Relaxed structures: Sc2InAlO6

In Sc2InAlO6, every In atom was replaced by Y, Lu or Bi. Each began in the structure of Sc2InAlO6, and the atoms and the lattice relaxed within its symmetry.

Sc2LuAlO6 (P-6m2), unstable to distortion according to a learned potential, relaxed in PBEsol:
{"group": "P-6m2", "cell": {"a": 3.415, "c": 11.723}, "sites": [["Al", "1a", 0, 0, 0], ["Lu", "1d", "1/3", "2/3", 0.5], ["O", "1e", "2/3", "1/3", 0], ["O", "1f", "2/3", "1/3", 0.5], ["O", "2g", 0, 0, 0.1539], ["O", "2h", "1/3", "2/3", 0.3115], ["Sc", "2i", "2/3", "1/3", 0.2297]]}

Sc2YAlO6 (P-6m2), held on the lattice of Sc2InAlO6, relaxed in r2SCAN:
{"group": "P-6m2", "cell": {"a": 3.387, "c": 11.77}, "sites": [["Al", "1a", 0, 0, 0], ["O", "1e", "2/3", "1/3", 0], ["O", "1f", "2/3", "1/3", 0.5], ["O", "2g", 0, 0, 0.1515], ["O", "2h", "1/3", "2/3", 0.3087], ["Sc", "2i", "2/3", "1/3", 0.2269], ["Y", "1d", "1/3", "2/3", 0.5]]}

Sc2YAlO6 (P-6m2), held on the lattice of Sc2InAlO6, relaxed in PBEsol:
{"group": "P-6m2", "cell": {"a": 3.384, "c": 11.725}, "sites": [["Al", "1a", 0, 0, 0], ["O", "1e", "2/3", "1/3", 0], ["O", "1f", "2/3", "1/3", 0.5], ["O", "2g", 0, 0, 0.1527], ["O", "2h", "1/3", "2/3", 0.3089], ["Sc", "2i", "2/3", "1/3", 0.2276], ["Y", "1d", "1/3", "2/3", 0.5]]}
